Trigonal Zn8Se4TeS3 from first principles

Zn8Se4TeS3 was built from Zn2SeTe (R3m; itself made from ZnTe by substitution) by rearranging the Se and Te atoms into a pattern of space group R3m, then replacing 75% of the Te by S in an ordered pattern.

Method
Structure relaxed by HSE06 in the program VASP. Relaxed separately: r2SCAN (VASP).

Computing times, on virtual CPUs of a shared Intel Xeon server
Method | k-points | One run
HSE06 (VASP) | 2×2×2 | 5.9 min on 8 CPUs
r2SCAN (VASP) | 4×4×4 | 5.1 min on 8 CPUs
B1WC (VASP) | 2×2×2 | 2.6 min on 8 CPUs
One run is the wall time to compute the 16-atom cell from scratch, at fixed geometry with those k-points, plus any analysis of its bands, orbitals and charges, which differs between methods. Semilocal runs correct the energies, forces and stresses of HSE06 (VASP) for a coarse k-mesh, and a single run's time leaves them out.

Spin-orbit coupling is left out of the properties listed below, though the crystal holds Te. The formation energy's elemental references include the S8 molecule. The HSE06 k-mesh is coarse, which can put its gap about 0.05 eV off.

Properties
Property | Method and value
Band gap (eV) | HSE06 gives 2.08, r2SCAN gives 1.58
Formation energy (eV/atom) | HSE06 gives −0.836, r2SCAN gives −0.832
Volume per atom (Å³) | HSE06 gives 22.61, r2SCAN gives 22.19

In HSE06 the gap is direct in this ordered cell; the valence edge is mainly Te p and Se p; the conduction edge is mainly Zn s and S s. PBEsol in the program VASP disagrees on the band gap, giving 1.00 eV.

Stability
At 0 K, the machine-learned potential SevenNet-0+D3(BJ) finds no imaginary vibration at the zone centre. Its HSE06 energy of mixing from Zn2SeTe and Zn2SeS in the R3m structure is +14 meV/atom.

Structure
The crystal is trigonal (R3m). Its primitive cell in fractional coordinates:
a, b, c = 7.999, 7.999, 7.999 Å; α, β, γ = 120.02°, 120.02°, 59.98°
Zn 0.7617 0.2617 0.7703
Zn 0.7617 0.7297 0.2383
Zn 0.2297 0.2617 0.2383
Zn 0.2525 0.7525 0.7475
Zn 0.2457 0.7457 0.2521
Zn 0.2457 0.2479 0.7543
Zn 0.7479 0.7457 0.7543
Zn 0.7551 0.2551 0.2449
S 0.1251 0.6251 0.3757
S 0.1251 0.1243 0.8749
S 0.6243 0.6251 0.8749
Te 0.6246 0.1246 0.3754
Se 0.1252 0.6252 0.8748
Se 0.1271 0.1243 0.3757
Se 0.6243 0.6271 0.3757
Se 0.6243 0.1243 0.8729